Computed properties of Zr8Rh2FeNi (P4212)

This crystal was modelled from Zr4RhCo (I422) by replacing Co by Fe, then making a 2 + 2 superlattice of Fe and Ni (001) planes.

Method
r2SCAN: meta-GGA DFT (VASP), gave the structure
PBEsol: plane-wave DFT (VASP), relaxed for itself
PET-OMat-S: machine-learned potential, relaxed for itself

Computing times, on virtual CPUs of a shared Intel Xeon server
Method | k-points | One run
r2SCAN (VASP) | 5×5×3 | not given
r2SCAN (GPAW) | 5×5×3 | 56 min on 8 CPUs
PBEsol (VASP) | 5×5×3 | not given
MGGAC (VASP) | 5×5×3 | not given
PET-OMat-S | n/a | under 1 s on 1 CPU
PBEsol+DMFT (w2dynamics) | 6×6×4 | not given
One run is the wall time to compute the 24-atom cell from scratch, at fixed geometry with those k-points, plus any analysis of its bands, orbitals and charges, which differs between methods. DMFT's k-points and times are for primitive cells, which can have fewer atoms, and one run covers its bands and all the iterations of its loop.

The properties listed below are for a state with no moment on Fe or Ni. The density of states is a broadened average over interpolated bands, and can be 20% or more from the value at the Fermi level itself.

Structure
data_Zr8Rh2FeNi
_symmetry_space_group_name_H-M 'P4212'
_symmetry_Int_Tables_number 90
_cell_length_a 6.419
_cell_length_b 6.419
_cell_length_c 11.194
_cell_angle_alpha 90
_cell_angle_beta 90
_cell_angle_gamma 90
loop_
_atom_site_label
_atom_site_fract_x
_atom_site_fract_y
_atom_site_fract_z
Ni1 0 0.5 0.3749
Fe1 0.5 0 0.1233
Zr1 0.1659 0.1659 0.5
Zr2 0.1748 0.1748 0
Zr3 0.3333 0.3263 0.2506
Rh1 0.5 0 0.3809
Rh2 0 0.5 0.1308

Properties
Formation energy (eV/atom): r2SCAN gives −0.365, PBEsol gives −0.408, PET-OMat-S gives −0.393
Volume per atom (Å³): r2SCAN gives 19.22, PBEsol gives 18.52, PET-OMat-S gives 19.35
Bulk modulus (GPa): PET-OMat-S gives 111
Density of states within 0.4 eV of E_F (states/eV per atom): r2SCAN gives 1.12, PBEsol gives 1.23

It has no band gap in r2SCAN. Dynamical mean-field theory (PBEsol+DMFT in w2dynamics; U = 6.6 eV and J = 0.82 eV on Fe d; U = 8.5 eV and J = 0.93 eV on Ni d; U = 4.5 eV and J = 0.67 eV on Rh d) describes the paramagnet at 600 K. Such results depend on U and J. The paramagnet is a Fermi liquid. It has a mass enhancement of 1.1 and no large unscreened d moment.

Stability
At 0 K, PET-OMat-S finds no imaginary vibration at the zone centre.